Computed properties of BaSrTi2Te6 (P-6m2)

This crystal was built from BaTiS3 (P63/mmc) by replacing S by Te, then replacing 50% of the Ba by Sr in an ordered pattern.

We optimised the atoms and lattice with plane-wave PBE in VASP, keeping the symmetry. We then ran LAK (VASP) on the result. For comparison we relaxed it with the machine-learned potential MACE-MPA-0.

Computing times, on virtual CPUs of a shared server
Method | k-points | One run
PBE (VASP) | 5×5×5 | 3.7 min on 2 CPUs
LAK (VASP) | 5×5×5 | 4.7 min on 4 CPUs
MACE-MPA-0 | n/a | under 1 s on 1 CPU
One run is the wall time to compute the 10-atom cell from scratch, at fixed geometry with those k-points, plus any analysis of its bands, orbitals and charges, which differs between methods.

A machine-learned potential finds that this structure, once disturbed, distorts and gains at least 49 meV per atom. The density of states is a broadened average over interpolated bands, and can be 20% or more from the value at the Fermi level itself. The k-mesh alone can make changes of about 3% in the density of states, so its trend here is hardly resolved.

{"space_group": "P-6m2 (No. 187)", "abc_angstrom": [7.639, 7.639, 6.301], "angles": [90, 90, 120], "sites": [["Te", "3k", 0.3459, 0.173, 0.5], ["Te", "3j", 0.1741, 0.3482, 0], ["Ti", "2g", 0, 0, 0.2492], ["Sr", "1d", 0.3333, 0.6667, 0.5], ["Ba", "1e", 0.6667, 0.3333, 0]]}

At 0 K, local-orbital PBE in the program CP2K finds it unstable, with imaginary vibration at the zone centre (down to 79i cm⁻¹).

Property | Method and value
Formation energy (eV/atom) | PBE gives −0.997, MACE-MPA-0 gives −1.040
Volume per atom (Å³) | PBE gives 31.85, MACE-MPA-0 gives 31.21
Density of states within 0.4 eV of E_F (states/eV per atom) | PBE gives 0.51, LAK gives 0.39

It has no band gap in PBE, and the states at the Fermi level are mainly Te p and Ti d.